Computed properties of Sr3CaCuAgSb2 (Pmm2)

Sr3CaCuAgSb2 was derived from Sr2AuSb (Fm-3m) by replacing Au by Cu, then replacing 25% of the Sr by Ca in an ordered pattern, then making a 1 + 1 superlattice of Cu and Ag (100) planes ({110} on the underlying cubic axes).

VASP relaxed the cell in HSE06, with PBE PAW potentials (Ca_sv, Cu, Sr_sv, Ag, Sb_GW), a 500 eV cutoff, Gaussian smearing of 0.02 eV, 25% exact exchange screened at 0.2 1/Å, and energies, forces and stresses corrected to twice the k-points along each axis by r2SCAN's change. That geometry also served for WC (GPAW). A copy was also relaxed with the machine-learned potential MACE-MPA-0 and PBEsol (VASP).

Computing times, on virtual CPUs of a shared Intel Xeon server
Method | k-points | One run
HSE06 (VASP) | 3×3×2 | not given
PBEsol (VASP) | 4×4×3 | not given
r2SCAN (VASP) | 4×4×3 | not given
WC (GPAW) | 4×4×3 | 4.5 min on 2 CPUs
mBEEF (VASP) | 4×4×3 | not given
Hartree-Fock (VASP) | 3×3×2 | not given
MACE-MPA-0 | n/a | under 1 s on 1 CPU
One run is the wall time to compute the 8-atom cell from scratch, at fixed geometry with those k-points, plus any analysis of its bands, orbitals and charges, which differs between methods. Semilocal runs correct the energies, forces and stresses of HSE06 (VASP) for a coarse k-mesh, and a single run's time leaves them out.

Spin-orbit coupling is left out of the properties listed below, though the crystal holds Sb. The HSE06 k-mesh is coarse, which can put its gap about 0.05 eV off.

Method | Band gap (eV) | Formation energy (eV/atom) | Volume per atom (Å³) | Bulk modulus (GPa)
HSE06 | 0.17 | −0.682 | 29.96 | n/a
MACE-MPA-0 | n/a | −0.608 | 30.05 | 31
PBEsol | 0.02 | −0.606 | 28.39 | n/a
WC | 0.02 | n/a | n/a | n/a

The HSE06 gap is so narrow that the bands may be crossed or inverted.

At 0 K, MACE-MPA-0 finds no imaginary vibration in a supercell of 64 atoms.

The crystal is orthorhombic (Pmm2). Its primitive cell in extended XYZ format, in Å:
8
Lattice="-5.5418 0 0 0 0 -5.5221 0 -7.8309 0" pbc="T T T"
Ca 0 -5.863 -2.761
Sr -2.771 -1.969 0
Sr 0 -1.977 -2.761
Sr -2.771 -5.85 0
Sb 0 -3.992 0
Sb -2.771 -7.749 -2.761
Ag 0 -7.767 0
Cu -2.771 -3.986 -2.761